Relaxed structures: Cu2CdSiS3Se

In Cu2CdSiS3Se, every S atom was replaced by O or Te. Each began in the structure of Cu2CdSiS3Se, and the atoms and the lattice relaxed within its symmetry.

Cu2CdSiS3Se (Cm), relaxed in BLYP+U (VASP):
{"group": "Cm", "cell": {"a": 8.043, "b": 8.01, "c": 6.725, "beta": 126.03}, "sites": [["Cd", "2a", 0.0059, 0.5, 0.5166], ["Cu", "4b", 0.0001, 0.2366, 0.0018], ["S", "2a", 0.1044, 0, 0.2669], ["S", "4b", 0.1358, 0.2161, 0.767], ["Se", "2a", 0.1584, 0.5, 0.251], ["Si", "2a", 0.018, 0, 0.5205]]}

Cu2CdSiO3Se (Cm), relaxed in PBEsol (our DFT code):
{"group": "Cm", "cell": {"a": 6.997, "b": 7.088, "c": 5.456, "beta": 125.9}, "sites": [["Cd", "2a", 0.0374, 0.5, 0.5836], ["Cu", "4b", 0.4618, 0.3053, 0.9816], ["O", "2a", 0.1445, 0, 0.3205], ["O", "4b", 0.1282, 0.1906, 0.745], ["Se", "2a", 0.1456, 0.5, 0.1973], ["Si", "2a", 0.0511, 0, 0.538]]}

Cu2CdSiTe3Se (Cm), relaxed in PBEsol (our DFT code):
{"group": "Cm", "cell": {"a": 8.461, "b": 8.49, "c": 7.099, "beta": 125.78}, "sites": [["Cd", "2a", 0.492, 0.5, 0.5013], ["Cu", "4b", 0.0055, 0.263, 0.0228], ["Se", "2a", 0.1021, 0.5, 0.247], ["Si", "2a", 0.012, 0.5, 0.5021], ["Te", "2a", 0.1402, 0, 0.2335], ["Te", "4b", 0.1384, 0.2687, 0.7815]]}

Cu2CdSiTe3Se (Cm), relaxed in BLYP+U (VASP):
{"group": "Cm", "cell": {"a": 8.815, "b": 8.867, "c": 7.428, "beta": 125.62}, "sites": [["Cd", "2a", 0.495, 0.5, 0.5055], ["Cu", "4b", 0.0053, 0.2616, 0.0207], ["Se", "2a", 0.102, 0.5, 0.2558], ["Si", "2a", 0.0105, 0.5, 0.5012], ["Te", "2a", 0.145, 0, 0.2395], ["Te", "4b", 0.1355, 0.2721, 0.7746]]}
